Monoclinic TaWSe4 from first principles

The starting structure is that of WS2 (R3m), with half of the W replaced by Ta and S replaced by Se in one ordered arrangement.

Method
The geometry is from PBE+D3(BJ) (VASP, 450 eV cutoff) under symmetry constraints.

Computing times, on virtual CPUs of a shared server
Method | k-points | One run
PBE+D3(BJ) (VASP) | 11×7×11 | 2.1 min on 2 CPUs
r2SCAN+rVV10 (VASP) | 11×7×11 | 3.1 min on 8 CPUs
One run is the wall time to compute the 6-atom cell from scratch, at fixed geometry with those k-points, plus any analysis of its bands, orbitals and charges, which differs between methods.

The density of states is a broadened average over interpolated bands, and can be 20% or more from the value at the Fermi level itself.

Properties
Formation energy (eV/atom): PBE+D3(BJ) gives −0.672
Volume per atom (Å³): PBE+D3(BJ) gives 20.37
Density of states at E_F (states/eV per atom): PBE+D3(BJ) gives 0.49

It has no band gap in PBE+D3(BJ), and the states at the Fermi level are mainly W d, Ta d and Se p.

Structure
The crystal is monoclinic (Cm). Its primitive cell in extended XYZ format, in Å:
6
Lattice="0 3.3583 0 -0.8207 0 5.763 6.3281 -1.6792 -0.088" pbc="T T T"
Se 4.357 1.679 1.576
Se 1.402 0 2.144
Se 3.995 0 4.497
Se 0.934 1.679 5.049
Ta 5.912 0 2.753
W 6.312 1.679 -0.054